CsNaCdSnS4 (I-4)

CsNaCdSnS4 was built from KNaCdSnS4 (I-4) by replacing K by Cs.

Our DFT code relaxed the cell in HSE06, with our DFT code's soft PAW datasets, plane waves to 420 eV, Gaussian smearing of 0.02 eV. A copy was also relaxed with r2SCAN (our DFT code) and the hybrid revPBE0+SOC (our DFT code).

Computing times, on virtual CPUs of a shared AMD EPYC server
Method | k-points | One run
HSE06 (our DFT code) | 5×5×5 | 57 s on 4 CPUs
r2SCAN (our DFT code) | 5×5×5 | 56 s on 1 CPU
MS0 (VASP) | 5×5×5 | not given
SCAN (VASP) | 5×5×5 | not given
revPBE0+SOC (our DFT code) | 3×3×3 | 2.9 min on 4 CPUs
One run is the wall time to compute the 8-atom cell from scratch, at fixed geometry with those k-points, plus any analysis of its bands, orbitals and charges, which differs between methods. Semilocal runs correct the energies, forces and stresses of revPBE0+SOC (our DFT code) for a coarse k-mesh, and a single run's time leaves them out.

The formation energy's elemental references include the S8 molecule. revPBE0 is a global hybrid on revPBE. revPBE0 typically makes a semiconductor's gap 0.6 eV too wide.

The crystal is tetragonal (I-4). Its primitive cell in JSON:
{"lattice_angstrom": [[-3.5661, 3.5661, 4.6065], [3.5661, -3.5661, 4.6065], [3.5661, 3.5661, -4.6065]], "species": ["Na", "S", "S", "S", "S", "Cs", "Cd", "Sn"], "fractional": [[0.25, 0.75, 0.5], [0.5618, 0.1745, 0.0349], [0.4731, 0.4382, 0.6127], [0.1396, 0.5269, 0.9651], [0.8255, 0.8604, 0.3873], [0.0, 0.0, 0.0], [0.75, 0.25, 0.5], [0.5, 0.5, 0.0]]}

At 0 K, HSE06 finds no imaginary vibration at the zone centre, though the machine-learned potential PET-OMAD-S finds a vibration that is very soft or unstable.

Property | HSE06 | r2SCAN | revPBE0+SOC
Band gap (eV) | 2.96 | 2.35 | 3.71
Formation energy (eV/atom) | −0.926 | −1.008 | n/a
Volume per atom (Å³) | 29.29 | 28.96 | 30.24
Harmonic-mean electron mass (m_e) | n/a | 0.319 | n/a
Harmonic-mean hole mass (m_e) | n/a | 1.12 | n/a

In HSE06 the gap is direct. LDA in the program GPAW disagrees on the volume per atom, giving 26.79 Å³.